La3Pt4Zn2Cd2 (Imm2)

This crystal was derived from La3Pt4Zn4 (Immm) by replacing 50% of the Zn by Cd in an ordered pattern.

VASP relaxed the cell in r2SCAN, with PBE PAW potentials (Zn, Cd, La, Pt), a 450 eV cutoff, Gaussian smearing of 0.1 eV. A copy was also relaxed with PBEsol (Quantum ESPRESSO) and the machine-learned potential PET-OMAD-S.

Computing times, on virtual CPUs of a shared AMD EPYC server
Method | k-points | One run
r2SCAN (VASP) | 8×8×8 | not given
PBEsol (Quantum ESPRESSO) | 8×8×8 | 9.9 min on 16 CPUs
PET-OMAD-S | n/a | under 1 s on 1 CPU
One run is the wall time to compute the 11-atom cell from scratch, at fixed geometry with those k-points, plus any analysis of its bands, orbitals and charges, which differs between methods.

The density of states is a broadened average over interpolated bands, and can be 20% or more from the value at the Fermi level itself.

Orthorhombic, Imm2 (No. 44), with a = 4.139 Å, b = 14.703 Å, c = 7.904 Å
Zn 4d (0, 0.3277, 0.695)
Cd 4d (0, 0.3288, 0.310)
La 2a (0, 0, 0.002), 4d (0, 0.1250, 0.491)
Pt 2b (1/2, 0, 0.291), 2b (0, 1/2, 0.177), 4d (0, 0.2194, 0.019)

Formation energy (eV/atom): r2SCAN gives −0.906, PBEsol gives −0.771, PET-OMAD-S gives −0.797
Volume per atom (Å³): r2SCAN gives 21.86, PBEsol gives 21.10, PET-OMAD-S gives 21.29
Bulk modulus (GPa): PET-OMAD-S gives 91
Density of states within 0.4 eV of E_F (states/eV per atom): r2SCAN gives 0.51, PBEsol gives 0.53

It has no band gap in r2SCAN, and the states at the Fermi level are mainly La d, Pt p and Pt d.

At 0 K, PET-OMAD-S finds no imaginary vibration in a supercell of 22 atoms. Its r2SCAN energy of mixing from La3Pt4Zn4 and La3Pt4Cd4 in the Immm structure is +13 meV/atom.